Relaxed structures: InGa2P2As

In InGa2P2As, every P atom was replaced by N or Sb. Each began in the structure of InGa2P2As, and the atoms and the lattice relaxed within its symmetry.

InGa2Sb2As (Imm2), relaxed in PBEsol (VASP):
{"group": "Imm2", "cell": {"a": 4.306, "b": 4.326, "c": 18.34}, "sites": [["As", "2b", 0, 0.5, 0.2422], ["Ga", "2a", 0, 0, 0.0036], ["Ga", "2a", 0, 0, 0.6702], ["In", "2a", 0, 0, 0.3254], ["Sb", "2b", 0, 0.5, 0.5873], ["Sb", "2b", 0, 0.5, 0.9212]]}
